Relaxed structures: In6As5Sb

In In6As5Sb, one As atom in 10 (site 4 of 5) was replaced by Si, Ge or Se. All runs used one cell of 24 atoms, in which the atoms and the lattice relaxed.

Si substituting for As (site 4 of 5) in In6As5Sb (Pm), 1 in 10, relaxed in r2SCAN:
24
Lattice="4.3549 -7.5559 0.0303 4.3549 7.5559 -0.0303 -4.3549 -0.0328 10.7405" pbc="T T T"
Sb 2.177 -3.773 0.034
As 0.001 0.012 0.023
As 4.354 0.012 0.023
Sb 2.177 3.753 0.007
In -0.007 -0.012 2.691
In 4.362 -0.012 2.691
In 2.177 -3.794 2.849
In 2.177 3.764 2.812
As 6.532 -1.253 3.599
As 2.177 -1.244 3.594
As 0.008 2.488 3.65
As 4.347 2.488 3.65
In 2.177 -1.255 6.25
In 2.177 6.363 6.223
In -0.063 2.442 6.318
In 4.418 2.442 6.318
As -0.015 -2.525 7.08
As 4.37 -2.525 7.08
As 2.177 1.244 7.14
Si -2.177 1.229 7.168
In 0.012 -2.436 9.71
In -2.177 1.095 9.72
In -0.012 5.12 9.68
In 2.177 1.127 9.774

Si substituting for As (site 4 of 5) in In6As5Sb (Pm), 1 in 10, relaxed in PBE:
24
Lattice="4.4103 -7.6494 0.0317 4.4103 7.6494 -0.0317 -4.4103 -0.0345 10.8761" pbc="T T T"
Sb 2.205 -3.822 0.035
As 0.004 0.014 0.022
As 4.406 0.014 0.022
Sb 2.205 3.798 0.006
In -0.006 -0.013 2.728
In 4.416 -0.013 2.728
In 2.205 3.809 2.846
In 2.205 -3.841 2.884
As 2.205 -1.262 3.644
As 6.615 -1.268 3.646
As 0.007 2.519 3.697
As 4.403 2.519 3.697
In 2.205 -1.272 6.333
In 2.205 6.442 6.301
In -0.066 2.47 6.396
In 4.476 2.47 6.396
As -0.016 -2.557 7.173
As 4.426 -2.557 7.173
As 2.205 1.261 7.23
Si -2.205 1.246 7.253
In 0.011 -2.467 9.834
In -2.205 1.108 9.832
In -0.011 5.183 9.803
In 2.205 1.135 9.895

Ge substituting for As (site 4 of 5) in In6As5Sb (Pm), 1 in 10, relaxed in r2SCAN:
24
Lattice="4.362 -7.5688 0.0335 4.362 7.5688 -0.0335 -4.362 -0.0373 10.7462" pbc="T T T"
Sb 2.181 -3.78 0.034
As -0.006 0.006 0.028
As 4.368 0.006 0.028
Sb 2.181 3.763 -0.005
In -0.008 -0.014 2.696
In 4.37 -0.014 2.696
In 2.181 -3.8 2.85
In 2.181 3.772 2.798
As 6.543 -1.258 3.598
As 2.181 -1.249 3.596
As 0.011 2.494 3.641
As 4.351 2.494 3.641
In 2.181 6.345 6.216
In 2.181 -1.259 6.25
In -0.041 2.459 6.308
In 4.403 2.459 6.308
As -0.011 -2.528 7.09
As 4.373 -2.528 7.09
As 2.181 1.239 7.148
Ge -2.181 1.234 7.172
In 0.008 -2.447 9.725
In -0.008 5.122 9.691
In -2.181 1.086 9.759
In 2.181 1.127 9.786

Ge substituting for As (site 4 of 5) in In6As5Sb (Pm), 1 in 10, relaxed in PBE:
24
Lattice="4.422 -7.6649 0.0335 4.422 7.6649 -0.0335 -4.422 -0.0371 10.8851" pbc="T T T"
Sb 2.211 -3.828 0.033
As -0.005 0.008 0.028
As 4.427 0.008 0.028
Sb 2.211 3.813 -0.007
In -0.007 -0.016 2.734
In 4.429 -0.016 2.734
In 2.211 3.819 2.831
In 2.211 -3.848 2.883
As 2.211 -1.266 3.644
As 6.633 -1.274 3.645
As 0.011 2.527 3.686
As 4.411 2.527 3.686
In 2.211 -1.275 6.333
In 2.211 6.418 6.295
In -0.037 2.491 6.384
In 4.459 2.491 6.384
As -0.01 -2.559 7.186
As 4.432 -2.559 7.186
As 2.211 1.255 7.241
Ge -2.211 1.252 7.263
In -0.007 5.187 9.821
In 0.007 -2.477 9.854
In -2.211 1.101 9.886
In 2.211 1.141 9.913

Se substituting for As (site 4 of 5) in In6As5Sb (Pm), 1 in 10, relaxed in r2SCAN:
24
Lattice="4.4001 -7.6431 -0.0038 4.4001 7.6431 0.0038 -4.4001 0.0155 10.7274" pbc="T T T"
Sb 2.2 -3.831 0.03
Sb 2.2 3.832 0.019
In 0.001 0.002 2.684
In 4.399 0.002 2.684
In 2.2 -3.813 2.849
In 2.2 3.826 2.845
As 2.2 -1.245 3.543
As 6.6 -1.245 3.547
As -0.002 2.52 3.625
As 4.402 2.52 3.625
In 2.2 -1.249 6.186
In 2.2 6.311 6.185
In 0.079 2.594 6.268
In 4.321 2.594 6.268
As 0.012 -2.506 7.09
As 4.388 -2.506 7.09
Se -2.2 1.258 7.142
As 2.2 1.241 7.154
In -0.012 -2.44 9.744
In 0.012 5.203 9.747
In 2.2 1.203 9.806
In -2.2 1.198 9.887
As 0.008 0.008 10.722
As 4.392 0.008 10.722

Se substituting for As (site 4 of 5) in In6As5Sb (Pm), 1 in 10, relaxed in PBE:
24
Lattice="4.4539 -7.7369 -0.0037 4.4539 7.7369 0.0037 -4.4539 0.0155 10.8627" pbc="T T T"
Sb 2.227 -3.879 0.029
Sb 2.227 3.881 0.022
In 0.003 0.001 2.719
In 4.451 0.001 2.719
In 2.227 -3.858 2.879
In 2.227 3.872 2.881
As 2.227 -1.263 3.59
As 6.681 -1.261 3.591
As -0.003 2.552 3.665
As 4.457 2.552 3.665
In 2.227 -1.266 6.265
In 0.082 2.626 6.342
In 4.372 2.626 6.342
In 2.227 6.386 6.264
As 0.013 -2.538 7.185
As 4.44 -2.538 7.185
Se -2.227 1.275 7.232
As 2.227 1.255 7.244
In -0.013 -2.47 9.871
In 2.227 1.219 9.929
In 0.013 5.267 9.874
In -2.227 1.216 10.011
As 0.008 0.009 10.859
As 4.446 0.009 10.859
